Relaxed structures: Bi3Sb3Se4Te5

Sheets with different numbers of (001) layers were taken from layered Bi3Sb3Se4Te5, stacked as in the bulk. Indices refer to the conventional cell of the ordered crystal (Cm). Each sheet stands free in vacuum, and its atoms and in-plane lattice relaxed.

A sheet of Bi3Sb3Se4Te5 (Cm), 1 layer, relaxed in PBE+D3(BJ):
15
Lattice="11.0877 -0.0007 0 -0.7923 4.1167 0 0 0 20.2318" pbc="T T F"
Te 0.675 2.264 6.441
Te 4.896 0.942 6.472
Se 7.912 3.657 6.774
Bi 2.391 0.46 8.198
Sb 5.623 3.217 8.241
Sb 9.449 1.818 8.265
Se 10.277 4.112 10.025
Se 7.116 1.369 10.084
Se 3.19 2.748 10.064
Sb 4.733 0.911 11.893
Bi 0.803 2.289 11.894
Bi 7.906 3.656 11.935
Te 2.434 0.468 13.69
Te 5.449 3.183 13.663
Te 9.512 1.831 13.753

A sheet of Bi3Sb3Se4Te5 (Cm), 2 layers, relaxed in PBE+D3(BJ):
30
Lattice="11.1116 -0.0017 0 -0.7943 4.1274 0 0 0 30.113" pbc="T T F"
Te 0.684 2.272 6.442
Te 4.915 0.946 6.485
Se 7.925 3.665 6.768
Bi 2.399 0.462 8.19
Sb 5.643 3.226 8.25
Sb 9.462 1.821 8.25
Se 10.284 4.119 9.995
Se 7.143 1.375 10.098
Se 3.223 2.76 10.055
Bi 0.806 2.295 11.827
Sb 4.747 0.914 11.886
Bi 7.94 3.668 11.95
Te 2.401 0.462 13.637
Te 9.591 1.846 13.744
Te 5.466 3.192 13.671
Te 7.193 1.384 16.366
Te 3.018 2.721 16.377
Se 10.256 4.114 16.638
Bi 4.725 0.909 18.133
Sb 7.963 3.673 18.123
Sb 0.668 2.269 18.156
Se 2.276 0.438 19.909
Se 9.442 1.817 19.962
Se 5.543 3.207 19.966
Sb 7.075 1.362 21.791
Bi 3.126 2.742 21.771
Bi 10.238 4.11 21.819
Te 4.754 0.915 23.561
Te 0.743 2.283 23.623
Te 7.784 3.638 23.559
